Computed properties of NbW2O8 (Amm2)

This crystal was modelled from W3O8 (Cm) by replacing 33.3% of the W by Nb in an ordered pattern.

We optimised the atoms and lattice with plane-wave PBE in VASP, keeping the symmetry. For comparison we relaxed it with the machine-learned potential PET-OMat-S.

Computing times, on virtual CPUs of a shared server
Method | k-points | One run
PBE (VASP) | 5×5×8 | 3.4 min on 1 CPU
r2SCAN (VASP) | 5×5×8 | 4.3 min on 2 CPUs
PET-OMat-S | n/a | under 1 s on 1 CPU
One run is the wall time to compute the 11-atom cell from scratch, at fixed geometry with those k-points, plus any analysis of its bands, orbitals and charges, which differs between methods.

The density of states is a broadened average over interpolated bands, and can be 20% or more from the value at the Fermi level itself.

The crystal is orthorhombic (Amm2). Its primitive cell in fractional coordinates:
a, b, c = 6.152, 6.152, 3.823 Å; α, β, γ = 90°, 90°, 114.87°
O 0.9636 0.671 0
O 0.0631 0.3382 0
O 0.6618 0.9369 0
O 0.329 0.0364 0
O 0.4981 0.5019 0
O 0.9972 0.0028 0.5
O 0.3069 0.6931 0.5
O 0.7016 0.2984 0.5
Nb 0.6766 0.3234 0
W 0.3093 0.6907 0
W 0.9928 0.0072 0

Formation energy (eV/atom): PBE gives −2.283
Volume per atom (Å³): PBE gives 11.94, PET-OMat-S gives 12.29
Density of states within 0.4 eV of E_F (states/eV per atom): PBE gives 0.17

It has no band gap in PBE, and the states at the Fermi level are mainly W d.

At 0 K, PET-OMat-S finds it unstable, with imaginary vibration at the zone centre (down to 113i cm⁻¹).